Relaxed structures: GaSiO3

Films of GaSiO3 were cut with (10-10), (11-20) or (10-11) faces. Each has the bulk's composition, and bare surfaces. Indices refer to the conventional cell of the ordered crystal (P-31m). The in-plane lattice was held at the bulk's, and all atoms relaxed.

The (10-10) surface of GaSiO3 (P-31m), 8.1 Å film, relaxed in HSE06 (VASP):
20
Lattice="4.6533 0 0 0 6.1047 0 0 0 20.0102" pbc="T T F"
O 1.183 0.95 6.355
O 3.471 5.155 6.355
Si 0 0 6.889
Ga 2.146 1.819 7.766
Ga 2.507 4.285 7.766
O 3.914 0.976 8.041
O 0.739 5.129 8.041
Si 0 0 9.422
O 1.449 0.983 9.414
O 3.204 5.122 9.414
Si 2.327 0 10.588
O 3.776 0.983 10.596
O 0.878 5.122 10.596
O 1.587 0.976 11.97
O 3.066 5.129 11.97
Ga 4.473 1.819 12.244
Ga 0.18 4.285 12.244
Si 2.327 0 13.121
O 3.509 0.95 13.655
O 1.144 5.155 13.655

The (10-10) surface of GaSiO3 (P-31m), 8.1 Å film, relaxed in PBEsol (VASP):
20
Lattice="4.6764 0 0 0 6.0695 0 0 0 20.0102" pbc="T T F"
O 1.2 0.946 6.327
O 3.477 5.123 6.327
Si 0 0 6.872
Ga 2.154 1.809 7.755
Ga 2.522 4.261 7.755
O 3.94 0.99 8.035
O 0.737 5.079 8.035
Si 0 0 9.418
O 1.457 0.991 9.412
O 3.22 5.078 9.412
Si 2.338 0 10.592
O 3.795 0.991 10.598
O 0.882 5.078 10.598
O 1.601 0.99 11.976
O 3.075 5.079 11.976
Ga 4.492 1.809 12.255
Ga 0.184 4.261 12.255
Si 2.338 0 13.138
O 3.538 0.946 13.683
O 1.139 5.123 13.683

The (10-10) surface of GaSiO3 (P-31m), 8.1 Å film, relaxed in r2SCAN (VASP):
20
Lattice="4.6626 0 0 0 6.0892 0 0 0 20.0102" pbc="T T F"
O 1.189 0.946 6.344
O 3.474 5.144 6.344
Si 0 0 6.879
Ga 2.153 1.818 7.763
Ga 2.509 4.271 7.763
O 3.925 0.98 8.037
O 0.738 5.11 8.037
Si 0 0 9.42
O 1.453 0.985 9.414
O 3.21 5.104 9.414
Si 2.331 0 10.59
O 3.784 0.985 10.597
O 0.879 5.104 10.597
O 1.593 0.98 11.974
O 3.069 5.11 11.974
Ga 4.485 1.818 12.247
Ga 0.178 4.271 12.247
Si 2.331 0 13.131
O 3.52 0.946 13.667
O 1.142 5.144 13.667

The (11-20) surface of GaSiO3 (P-31m), 9.4 Å film, relaxed in HSE06 (VASP):
40
Lattice="6.1047 0 0 0 8.0597 0 0 0 21.7238" pbc="T T F"
O 0.91 2.526 6.484
O 0.91 5.533 6.484
O 1.108 0 6.726
Ga 1.65 4.03 7.193
Si 0.343 1.314 7.407
Si 0.343 6.746 7.407
O 5.259 0 7.845
Ga 4.124 4.03 7.78
O 5.186 2.503 8.208
O 5.186 5.557 8.208
O 1.091 1.472 8.937
O 1.091 6.588 8.937
O 0.967 4.03 9.08
Ga 4.356 0 9.537
Si 0.025 2.685 9.697
Si 0.025 5.375 9.697
Ga 1.973 0 9.786
O 5.049 4.03 10.253
O 5.187 1.43 10.504
O 5.187 6.629 10.504
O 0.918 2.599 11.22
O 0.918 5.46 11.22
O 1.056 0 11.471
Ga 4.132 4.03 11.938
Si 6.08 1.345 12.026
Si 6.08 6.715 12.026
Ga 1.749 4.03 12.187
O 5.138 0 12.643
O 5.014 2.558 12.787
O 5.014 5.502 12.787
O 0.919 1.527 13.516
O 0.919 6.533 13.516
Ga 1.981 0 13.944
O 0.846 4.03 13.879
Si 5.762 2.716 14.317
Si 5.762 5.344 14.317
Ga 4.454 0 14.531
O 4.997 4.03 14.998
O 5.194 1.504 15.24
O 5.194 6.556 15.24

The (11-20) surface of GaSiO3 (P-31m), 9.4 Å film, relaxed in PBEsol (VASP):
40
Lattice="6.0695 0 0 0 8.0998 0 0 0 21.7238" pbc="T T F"
O 0.932 2.539 6.452
O 0.932 5.561 6.452
O 1.123 0 6.692
Ga 1.64 4.05 7.188
Si 0.354 1.322 7.385
Si 0.354 6.778 7.385
O 5.225 0 7.826
Ga 4.084 4.05 7.798
O 5.154 2.506 8.192
O 5.154 5.594 8.192
O 1.11 1.482 8.928
O 1.11 6.618 8.928
O 0.981 4.05 9.079
Ga 4.33 0 9.524
Si 0.03 2.694 9.689
Si 0.03 5.405 9.689
Ga 1.971 0 9.788
O 4.996 4.05 10.231
O 5.149 1.436 10.501
O 5.149 6.664 10.501
O 0.92 2.614 11.223
O 0.92 5.486 11.223
O 1.073 0 11.493
Ga 4.099 4.05 11.936
Si 6.04 1.356 12.035
Si 6.04 6.744 12.035
Ga 1.739 4.05 12.2
O 5.089 0 12.645
O 4.959 2.568 12.796
O 4.959 5.532 12.796
O 0.915 1.544 13.532
O 0.915 6.555 13.532
Ga 1.985 0 13.926
O 0.844 4.05 13.898
Si 5.716 2.728 14.338
Si 5.716 5.372 14.338
Ga 4.429 0 14.536
O 4.947 4.05 15.032
O 5.137 1.511 15.272
O 5.137 6.589 15.272

The (11-20) surface of GaSiO3 (P-31m), 9.4 Å film, relaxed in r2SCAN (VASP):
40
Lattice="6.0892 0 0 0 8.0759 0 0 0 21.7238" pbc="T T F"
O 0.908 2.533 6.47
O 0.908 5.543 6.47
O 1.128 0 6.722
Ga 1.65 4.038 7.197
Si 0.351 1.316 7.395
Si 0.351 6.76 7.395
O 5.247 0 7.828
Ga 4.099 4.038 7.796
O 5.165 2.504 8.208
O 5.165 5.572 8.208
O 1.095 1.477 8.931
O 1.095 6.599 8.931
O 0.966 4.038 9.079
Ga 4.342 0 9.528
Si 0.023 2.688 9.694
Si 0.023 5.388 9.694
Ga 1.977 0 9.782
O 5.025 4.038 10.249
O 5.172 1.43 10.504
O 5.172 6.645 10.504
O 0.917 2.607 11.22
O 0.917 5.468 11.22
O 1.064 0 11.475
Ga 4.112 4.038 11.941
Si 6.066 1.35 12.029
Si 6.066 6.726 12.029
Ga 1.747 4.038 12.196
O 5.123 0 12.644
O 4.994 2.561 12.793
O 4.994 5.515 12.793
O 0.924 1.534 13.516
O 0.924 6.542 13.516
Ga 1.991 0 13.928
O 0.842 4.038 13.896
Si 5.738 2.722 14.329
Si 5.738 5.354 14.329
Ga 4.439 0 14.526
O 4.961 4.038 15.002
O 5.181 1.505 15.254
O 5.181 6.571 15.254

The (10-11) surface of GaSiO3 (P-31m), 10.1 Å film, relaxed in HSE06 (VASP):
30
Lattice="7.6758 0.0165 0 -1.42 4.4313 0 0 0 22.0195" pbc="T T F"
O -0.185 2.932 6.484
O 4.956 3.024 6.718
Ga 1.408 0.14 7.207
Si 6.258 2.096 7.228
O 5.1 0.736 7.513
O 7.353 0.777 7.639
Si 4.76 3.943 8.12
Ga 3.396 1.083 8.262
O 6.152 2.888 8.743
O 3.493 2.894 8.788
O 6.065 0.173 9.822
O 3.511 0.236 10.011
Ga 6.266 1.977 10.399
Si 3.393 3.532 10.444
O 2.244 2.271 10.93
O 4.54 2.346 11.09
Si 3.391 1.085 11.576
Ga 0.518 2.64 11.621
O 3.273 4.382 12.008
O 2.139 0.013 12.198
O 3.291 1.723 13.231
O 0.632 1.729 13.277
Ga 3.388 3.534 13.757
Si 2.024 0.674 13.899
O -0.569 3.84 14.381
O 1.684 3.881 14.507
Ga 6.796 0.045 14.813
Si 0.526 2.521 14.792
O 1.828 1.593 15.302
O 6.97 1.685 15.536

The (10-11) surface of GaSiO3 (P-31m), 10.1 Å film, relaxed in PBEsol (VASP):
30
Lattice="7.6621 -0.0001 0 -1.4271 4.4534 0 0 0 22.0195" pbc="T T F"
O -0.138 2.951 6.468
O 4.964 3.035 6.695
Ga 1.442 0.137 7.211
Si 6.273 2.102 7.214
O 5.107 0.733 7.492
O 7.371 0.777 7.638
Si 4.765 3.954 8.109
Ga 3.406 1.085 8.257
O 6.167 2.903 8.742
O 3.484 2.903 8.775
O 6.073 0.164 9.821
O 3.499 0.226 10.005
Ga 6.261 1.974 10.396
Si 3.384 3.541 10.442
O 2.226 2.272 10.923
O 4.536 2.35 11.097
Si 3.378 1.081 11.578
Ga 0.501 2.648 11.624
O 3.263 4.397 12.014
O 2.116 0.005 12.199
O 3.278 1.719 13.245
O 0.595 1.72 13.278
Ga 3.356 3.537 13.763
Si 1.997 0.668 13.91
O -0.609 3.845 14.381
O 1.655 3.889 14.528
Ga 6.747 0.032 14.809
Si 0.489 2.52 14.806
O 1.798 1.587 15.325
O 6.9 1.671 15.551

The (10-11) surface of GaSiO3 (P-31m), 10.1 Å film, relaxed in r2SCAN (VASP):
30
Lattice="7.6693 0.0095 0 -1.4228 4.4402 0 0 0 22.0195" pbc="T T F"
O -0.164 2.936 6.478
O 4.961 3.028 6.708
Ga 1.424 0.142 7.211
Si 6.264 2.097 7.221
O 5.102 0.733 7.505
O 7.358 0.776 7.641
Si 4.759 3.946 8.113
Ga 3.394 1.08 8.258
O 6.157 2.891 8.74
O 3.489 2.897 8.782
O 6.067 0.168 9.821
O 3.506 0.232 10.009
Ga 6.268 1.976 10.399
Si 3.39 3.535 10.443
O 2.237 2.272 10.927
O 4.537 2.347 11.092
Si 3.385 1.084 11.577
Ga 0.506 2.643 11.62
O 3.268 4.387 12.01
O 2.13 0.011 12.198
O 3.285 1.722 13.237
O 0.617 1.728 13.28
Ga 3.381 3.539 13.761
Si 2.015 0.672 13.907
O -0.584 3.843 14.379
O 1.672 3.886 14.515
Ga 6.773 0.036 14.809
Si 0.51 2.522 14.799
O 1.813 1.59 15.312
O 6.939 1.683 15.542
